Relaxed structures: Mg2SSe

One point defect at a time was put into Mg2SSe: Se-on-S antisite (site 1 of 3); Se vacancy (site 2 of 3); Mg vacancy (site 6 of 6). The perfect cell has 36 atoms. Its lattice was held, and the atoms relaxed.

A neutral Se-on-S antisite (site 1 of 3) in Mg2SSe (Cm), 36-atom cell, relaxed in r2SCAN (VASP):
36
Lattice="-2.4965 0 9.4032 -7.5261 -6.1779 -0.0331 7.5261 -6.1779 0.0331" pbc="T T T"
S 4.741 -8.252 0.142
S -2.839 -6.178 0.115
S 4.741 -4.104 0.142
S 1.309 -10.313 0.63
Se 1.318 -6.178 0.629
S 1.309 -2.042 0.63
Mg -6.374 -6.178 1.94
Mg 1.136 -8.306 2.019
Mg 1.136 -4.049 2.019
Mg -2.39 -10.301 2.53
Mg -2.378 -6.178 2.529
Mg -2.39 -2.055 2.53
Se -1.086 -8.246 3.264
Se 6.457 -6.178 3.281
Se -1.086 -4.11 3.264
Se 2.919 -8.248 3.819
Se -4.613 -6.178 3.774
Se 2.919 -4.107 3.819
Mg -4.798 -8.233 5.263
Mg 2.743 -6.178 5.279
Mg -4.798 -4.123 5.263
Mg -0.601 -8.235 5.791
Mg -8.134 -6.178 5.753
Mg -0.601 -4.121 5.791
S 0.595 -6.178 6.441
S 0.575 -10.298 6.466
S 0.575 -2.058 6.466
Se -2.896 -8.242 6.956
Se 4.63 -6.178 7.006
Se -2.896 -4.114 6.956
Mg -3.139 -6.178 8.411
Mg -3.057 -10.289 8.452
Mg -3.057 -2.067 8.452
Mg 1.098 -6.178 8.839
Mg -6.527 -8.242 8.852
Mg -6.527 -4.114 8.852

A neutral Se-on-S antisite (site 1 of 3) in Mg2SSe (Cm), 36-atom cell, relaxed in PBEsol (VASP):
36
Lattice="-2.4703 0 9.3961 -7.5046 -6.1835 -0.0483 7.5046 -6.1835 0.0483" pbc="T T T"
S -2.84 -6.183 0.111
S 4.722 -8.261 0.152
S 4.722 -4.106 0.152
S 1.307 -10.324 0.632
Se 1.316 -6.183 0.631
S 1.307 -2.043 0.632
Mg -6.348 -6.183 1.919
Mg 1.138 -8.316 2.015
Mg 1.138 -4.051 2.015
Mg -2.378 -10.311 2.522
Mg -2.363 -6.183 2.519
Mg -2.378 -2.056 2.522
Se -1.082 -8.254 3.265
Se 6.443 -6.183 3.296
Se -1.082 -4.113 3.265
Se 2.911 -8.256 3.827
Se -4.598 -6.183 3.766
Se 2.911 -4.111 3.827
Mg -4.772 -8.239 5.254
Mg 2.748 -6.183 5.285
Mg -4.772 -4.128 5.254
Mg -8.092 -6.183 5.734
Mg -0.577 -8.243 5.786
Mg -0.577 -4.124 5.786
S 0.602 -6.183 6.444
S 0.581 -10.308 6.469
S 0.581 -2.059 6.469
Se -2.873 -8.249 6.95
Se 4.628 -6.183 7.017
Se -2.873 -4.118 6.95
Mg -3.029 -10.297 8.446
Mg -3.114 -6.183 8.406
Mg -3.029 -2.07 8.446
Mg -6.484 -8.25 8.834
Mg 1.124 -6.183 8.835
Mg -6.484 -4.117 8.834

A neutral Se vacancy (site 2 of 3) in Mg2SSe (Cm), 36-atom cell, relaxed in r2SCAN (VASP):
35
Lattice="-2.4965 0 9.4032 -7.5261 -6.1779 -0.0331 7.5261 -6.1779 0.0331" pbc="T T T"
S -2.8 -6.179 0.112
S 4.726 -4.118 0.145
S 4.667 -8.237 0.229
S 1.307 -2.059 0.632
S 1.323 -10.287 0.663
S 1.323 -6.188 0.663
Mg -6.412 -6.192 1.95
Mg 1.114 -4.105 1.984
Mg 1.359 -8.237 2.099
Mg -2.365 -10.288 2.534
Mg -2.365 -6.187 2.534
Mg -2.689 -2.059 2.694
Se -0.976 -8.237 3.24
Se 6.383 -6.232 3.289
Se -1.143 -4.064 3.256
Se -4.618 -6.126 3.774
Se 2.908 -4.17 3.807
Mg 2.78 -6.392 5.137
Mg -4.746 -3.905 5.104
Mg -4.791 -8.237 5.25
Mg -8.112 -6.165 5.748
Mg -0.609 -8.237 5.794
Mg -0.586 -4.132 5.782
S 0.641 -10.268 6.415
S 0.641 -6.207 6.415
S 0.588 -2.059 6.457
Se -2.912 -4.091 6.944
Se -2.889 -8.237 6.967
Se 4.614 -6.206 6.977
Mg -3.062 -10.302 8.456
Mg -3.062 -6.172 8.456
Mg -3.105 -2.059 8.497
Mg -6.516 -8.237 8.849
Mg -6.515 -4.12 8.835
Mg 1.011 -6.177 8.868

A neutral Se vacancy (site 2 of 3) in Mg2SSe (Cm), 36-atom cell, relaxed in PBEsol (VASP):
35
Lattice="-2.4703 0 9.3961 -7.5046 -6.1835 -0.0483 7.5046 -6.1835 0.0483" pbc="T T T"
S -2.798 -6.183 0.109
S 4.707 -4.123 0.157
S 4.644 -8.245 0.251
S 1.306 -2.061 0.634
S 1.32 -10.296 0.667
S 1.32 -6.193 0.667
Mg -6.389 -6.198 1.932
Mg 1.116 -4.107 1.98
Mg 1.374 -8.245 2.093
Mg -2.351 -10.297 2.529
Mg -2.351 -6.193 2.529
Mg -2.701 -2.061 2.702
Se -0.96 -8.245 3.238
Se 6.361 -6.245 3.304
Se -1.144 -4.061 3.256
Se -4.606 -6.125 3.77
Se 2.898 -4.181 3.818
Mg 2.792 -6.418 5.128
Mg -4.713 -3.888 5.08
Mg -4.767 -8.245 5.237
Mg -8.066 -6.167 5.728
Mg -0.591 -8.245 5.793
Mg -0.562 -4.139 5.776
S 0.658 -10.274 6.413
S 0.658 -6.215 6.413
S 0.593 -2.061 6.46
Se -2.893 -4.091 6.935
Se -2.872 -8.245 6.963
Se 4.612 -6.214 6.983
Mg -3.035 -10.315 8.45
Mg -3.035 -6.174 8.45
Mg -3.081 -2.061 8.496
Mg -6.471 -8.245 8.83
Mg -6.472 -4.122 8.815
Mg 1.032 -6.184 8.864

A neutral Mg vacancy (site 6 of 6) in Mg2SSe (Cm), 36-atom cell, relaxed in r2SCAN (VASP):
35
Lattice="-2.4965 0 9.4032 -7.5261 -6.1779 -0.0331 7.5261 -6.1779 0.0331" pbc="T T T"
S 4.731 -8.237 0.145
S -2.797 -6.208 0.195
S 4.729 -4.089 0.228
S 1.226 -10.376 0.573
S 1.226 -6.098 0.573
S 1.087 -2.059 0.646
Mg -6.217 -6.103 1.912
Mg 1.309 -4.194 1.945
Mg -1.312 -2.059 1.994
Mg -2.102 -10.314 2.529
Mg -2.102 -6.16 2.529
Se -0.889 -4.115 3.342
Se -0.889 -0.003 3.342
Se -0.654 -8.237 3.54
Se 1.773 -8.237 3.533
Se -4.418 -6.21 3.731
Se 3.108 -4.086 3.764
Mg 2.466 -6.186 5.144
Mg -5.06 -4.11 5.111
Mg -4.823 -8.237 5.261
Mg -8.208 -6.205 5.873
Mg -0.682 -4.092 5.906
Mg -0.605 -8.237 6.129
S 0.56 -2.059 6.545
S 0.524 -10.368 6.601
S 0.524 -6.107 6.601
Se 4.447 -6.19 6.813
Se -3.079 -4.107 6.78
Se -2.981 -8.237 7.004
Mg -3.176 -2.059 8.241
Mg -3.084 -10.355 8.432
Mg -3.084 -6.119 8.432
Mg -6.553 -8.237 8.939
Mg 0.931 -6.147 9.038
Mg -6.595 -4.149 9.005

A neutral Mg vacancy (site 6 of 6) in Mg2SSe (Cm), 36-atom cell, relaxed in PBEsol (VASP):
35
Lattice="-2.4703 0 9.3961 -7.5046 -6.1835 -0.0483 7.5046 -6.1835 0.0483" pbc="T T T"
S 4.712 -8.245 0.171
S -2.807 -6.202 0.192
S 4.697 -4.103 0.24
S 1.196 -10.345 0.608
S 1.196 -6.144 0.608
S 1.089 -2.061 0.63
Mg -6.159 -6.11 1.881
Mg 1.346 -4.195 1.929
Mg -1.283 -2.061 1.994
Mg -2.044 -10.324 2.508
Mg -2.044 -6.165 2.508
Se -8.348 -6.188 3.299
Se -0.844 -4.118 3.347
Se 1.766 -8.245 3.499
Se -0.654 -8.245 3.559
Se -4.369 -6.211 3.715
Se 3.135 -4.095 3.764
Mg 2.449 -6.201 5.124
Mg -5.056 -4.105 5.075
Mg -4.807 -8.245 5.231
Mg -8.175 -6.21 5.866
Mg -0.67 -4.096 5.914
Mg -0.608 -8.245 6.151
S 0.566 -2.061 6.546
S 0.525 -10.372 6.614
S 0.525 -6.117 6.614
Se 4.427 -6.192 6.809
Se -3.078 -4.113 6.761
Se -2.991 -8.245 7.01
Mg -3.156 -2.061 8.224
Mg -3.065 -10.378 8.423
Mg -3.065 -6.111 8.423
Mg -6.503 -8.245 8.918
Mg -6.572 -4.142 9.004
Mg 0.933 -6.164 9.052
